Relaxed structures: Ti3Te

In Ti3Te, a fraction x of the Te atoms was replaced by Se. Every composition used one cell of 8 atoms with 2 of these sites, and the atoms and the lattice relaxed.

Ti3Te (Pm-3n), relaxed in SG4 (VASP):
{"group": "Pm-3n", "cell": {"a": 5.129}, "sites": [["Te", "2a", 0, 0, 0], ["Ti", "6c", 0, 0.5, 0.25]]}

Ti3Te (Pm-3n), relaxed in optB88-vdW (SIESTA):
{"group": "Pm-3n", "cell": {"a": 5.219}, "sites": [["Te", "2a", 0, 0, 0], ["Ti", "6c", 0, 0.5, 0.25]]}

Ti6TeSe (Pm-3), relaxed in PBEsol (our DFT code):
{"group": "Pm-3", "cell": {"a": 5.047}, "sites": [["Se", "1a", 0, 0, 0], ["Te", "1b", 0.5, 0.5, 0.5], ["Ti", "6f", 0, 0.5, 0.247]]}

Ti6TeSe (Pm-3), relaxed in SG4 (VASP):
{"group": "Pm-3", "cell": {"a": 5.048}, "sites": [["Se", "1a", 0, 0, 0], ["Te", "1b", 0.5, 0.5, 0.5], ["Ti", "6f", 0, 0.5, 0.2472]]}

Ti6TeSe (Pm-3), relaxed in HSE06 (our DFT code):
{"group": "Pm-3", "cell": {"a": 5.081}, "sites": [["Se", "1a", 0, 0, 0], ["Te", "1b", 0.5, 0.5, 0.5], ["Ti", "6f", 0, 0.5, 0.2485]]}

Ti6TeSe (Pm-3), relaxed in optB88-vdW (SIESTA):
{"group": "Pm-3", "cell": {"a": 5.14}, "sites": [["Se", "1a", 0, 0, 0], ["Te", "1b", 0.5, 0.5, 0.5], ["Ti", "6f", 0, 0.5, 0.248]]}

Ti3Se (Pm-3n), relaxed in r2SCAN (our DFT code):
{"group": "Pm-3n", "cell": {"a": 5.009}, "sites": [["Se", "2a", 0, 0, 0], ["Ti", "6c", 0, 0.5, 0.25]]}

Ti3Se (Pm-3n), relaxed in PBEsol (our DFT code):
{"group": "Pm-3n", "cell": {"a": 4.957}, "sites": [["Se", "2a", 0, 0, 0], ["Ti", "6c", 0, 0.5, 0.25]]}

Ti3Se (Pm-3n), relaxed in SG4 (VASP):
{"group": "Pm-3n", "cell": {"a": 4.957}, "sites": [["Se", "2a", 0, 0, 0], ["Ti", "6c", 0, 0.5, 0.25]]}

Ti3Se (Pm-3n), relaxed in HSE06 (our DFT code):
{"group": "Pm-3n", "cell": {"a": 4.99}, "sites": [["Se", "2a", 0, 0, 0], ["Ti", "6c", 0, 0.5, 0.25]]}

Ti3Se (Pm-3n), relaxed in optB88-vdW (SIESTA):
{"group": "Pm-3n", "cell": {"a": 5.054}, "sites": [["Se", "2a", 0, 0, 0], ["Ti", "6c", 0, 0.5, 0.25]]}
